Relaxed structures: AuInTe4

Biaxial strain was applied to AuInTe4 in the (001) plane. Positive strain is tensile. Indices refer to the conventional cell of the ordered crystal (C2/m). The atoms and the rest of the lattice relaxed, so that the only stress is the imposed one.

AuInTe4 (C2/m), relaxed in r2SCAN:
{"group": "C2/m", "cell": {"a": 13.287, "b": 4.253, "c": 7.45, "beta": 120.72}, "sites": [["Au", "2a", 0, 0, 0], ["In", "2d", 0, 0.5, 0.5], ["Te", "4i", 0.1229, 0, 0.4114], ["Te", "4i", 0.1643, 0.5, 0.9717]]}

AuInTe4 (C2/m), relaxed in HSE06:
{"group": "C2/m", "cell": {"a": 13.453, "b": 4.237, "c": 7.607, "beta": 121.09}, "sites": [["Au", "2a", 0, 0, 0], ["In", "2d", 0, 0.5, 0.5], ["Te", "4i", 0.1149, 0, 0.4013], ["Te", "4i", 0.1688, 0.5, 0.9655]]}

AuInTe4 (C2/m), -3% biaxial strain in the (001) plane, relaxed in PBEsol (doubtful):
{"group": "C2/m", "cell": {"a": 12.515, "b": 4.093, "c": 7.276, "beta": 119.64}, "sites": [["Au", "2a", 0, 0, 0], ["In", "2d", 0, 0.5, 0.5], ["Te", "4i", 0.1368, 0, 0.4249], ["Te", "4i", 0.1545, 0.5, 0.9753]]}

AuInTe4 (C2/m), -3% biaxial strain in the (001) plane, relaxed in r2SCAN:
{"group": "C2/m", "cell": {"a": 12.9, "b": 4.124, "c": 7.519, "beta": 117.1}, "sites": [["Au", "2a", 0, 0, 0], ["In", "2d", 0, 0.5, 0.5], ["Te", "4i", 0.1236, 0, 0.3955], ["Te", "4i", 0.1581, 0.5, 0.9554]]}

AuInTe4 (C2/m), -3% biaxial strain in the (001) plane, relaxed in HSE06:
{"group": "C2/m", "cell": {"a": 13.072, "b": 4.112, "c": 7.648, "beta": 118.18}, "sites": [["Au", "2a", 0, 0, 0], ["In", "2d", 0, 0.5, 0.5], ["Te", "4i", 0.1169, 0, 0.3898], ["Te", "4i", 0.163, 0.5, 0.9531]]}

AuInTe4 (C2/m), -1.5% biaxial strain in the (001) plane, relaxed in PBEsol:
{"group": "C2/m", "cell": {"a": 12.704, "b": 4.157, "c": 7.271, "beta": 122.32}, "sites": [["Au", "2a", 0, 0, 0], ["In", "2d", 0, 0.5, 0.5], ["Te", "4i", 0.1385, 0, 0.4395], ["Te", "4i", 0.1561, 0.5, 0.9873]]}

AuInTe4 (C2/m), -1.5% biaxial strain in the (001) plane, relaxed in r2SCAN:
{"group": "C2/m", "cell": {"a": 13.09, "b": 4.188, "c": 7.448, "beta": 119.34}, "sites": [["Au", "2a", 0, 0, 0], ["In", "2d", 0, 0.5, 0.5], ["Te", "4i", 0.1245, 0, 0.4075], ["Te", "4i", 0.1607, 0.5, 0.9663]]}

AuInTe4 (C2/m), -1.5% biaxial strain in the (001) plane, relaxed in HSE06:
{"group": "C2/m", "cell": {"a": 13.27, "b": 4.176, "c": 7.641, "beta": 119.76}, "sites": [["Au", "2a", 0, 0, 0], ["In", "2d", 0, 0.5, 0.5], ["Te", "4i", 0.1152, 0, 0.395], ["Te", "4i", 0.166, 0.5, 0.9591]]}

AuInTe4 (C2/m), +1.5% biaxial strain in the (001) plane, relaxed in PBEsol:
{"group": "C2/m", "cell": {"a": 12.949, "b": 4.283, "c": 7.296, "beta": 123.63}, "sites": [["Au", "2a", 0, 0, 0], ["In", "2d", 0, 0.5, 0.5], ["Te", "4i", 0.139, 0, 0.8292], ["Te", "4i", 0.1553, 0.5, 0.3184]]}

AuInTe4 (C2/m), +1.5% biaxial strain in the (001) plane, relaxed in r2SCAN:
{"group": "C2/m", "cell": {"a": 13.48, "b": 4.316, "c": 7.5, "beta": 121.44}, "sites": [["Au", "2a", 0, 0, 0], ["In", "2d", 0, 0.5, 0.5], ["Te", "4i", 0.1189, 0, 0.4094], ["Te", "4i", 0.1687, 0.5, 0.9731]]}

AuInTe4 (C2/m), +1.5% biaxial strain in the (001) plane, relaxed in HSE06:
{"group": "C2/m", "cell": {"a": 13.668, "b": 4.303, "c": 7.584, "beta": 122.24}, "sites": [["Au", "2a", 0, 0, 0], ["In", "2d", 0, 0.5, 0.5], ["Te", "4i", 0.1142, 0, 0.4064], ["Te", "4i", 0.172, 0.5, 0.9712]]}

AuInTe4 (C2/m), +3% biaxial strain in the (001) plane, relaxed in PBEsol:
{"group": "C2/m", "cell": {"a": 12.777, "b": 4.347, "c": 7.309, "beta": 122.46}, "sites": [["Au", "2a", 0, 0, 0], ["In", "2d", 0, 0.5, 0.5], ["Te", "4i", 0.1415, 0, 0.823], ["Te", "4i", 0.1492, 0.5, 0.3019]]}

AuInTe4 (C2/m), +3% biaxial strain in the (001) plane, relaxed in r2SCAN (doubtful: the cell's symmetry or starting geometry may have kept it from a lower structure):
{"group": "C2/m", "cell": {"a": 13.002, "b": 4.38, "c": 7.36, "beta": 121.31}, "sites": [["Au", "2a", 0, 0, 0], ["In", "2d", 0, 0.5, 0.5], ["Te", "4i", 0.1381, 0, 0.8151], ["Te", "4i", 0.1445, 0.5, 0.2935]]}

AuInTe4 (C2/m), +3% biaxial strain in the (001) plane, relaxed in HSE06 (doubtful: the cell's symmetry or starting geometry may have kept it from a lower structure):
{"group": "C2/m", "cell": {"a": 12.662, "b": 4.366, "c": 7.439, "beta": 120.2}, "sites": [["Au", "2a", 0, 0, 0], ["In", "2d", 0, 0.5, 0.5], ["Te", "4i", 0.136, 0.5, 0.2632], ["Te", "4i", 0.1434, 0, 0.7991]]}

AuInTe4 (C2/m), +3% biaxial strain in the (001) plane, other dimensions held, relaxed in PBEsol:
{"group": "C2/m", "cell": {"a": 13.118, "b": 4.347, "c": 7.349, "beta": 123.29}, "sites": [["Au", "2a", 0, 0, 0], ["In", "2d", 0, 0.5, 0.5], ["Te", "4i", 0.1337, 0, 0.8293], ["Te", "4i", 0.1606, 0.5, 0.3338]]}

AuInTe4 (C2/m), +3% biaxial strain in the (001) plane, other dimensions held, relaxed in r2SCAN:
{"group": "C2/m", "cell": {"a": 13.682, "b": 4.38, "c": 7.515, "beta": 121.51}, "sites": [["Au", "2a", 0, 0, 0], ["In", "2d", 0, 0.5, 0.5], ["Te", "4i", 0.1156, 0, 0.4075], ["Te", "4i", 0.1722, 0.5, 0.9743]]}

AuInTe4 (C2/m), +3% biaxial strain in the (001) plane, other dimensions held, relaxed in HSE06:
{"group": "C2/m", "cell": {"a": 13.872, "b": 4.366, "c": 7.67, "beta": 122.12}, "sites": [["Au", "2a", 0, 0, 0], ["In", "2d", 0, 0.5, 0.5], ["Te", "4i", 0.1088, 0, 0.4008], ["Te", "4i", 0.1734, 0.5, 0.9686]]}
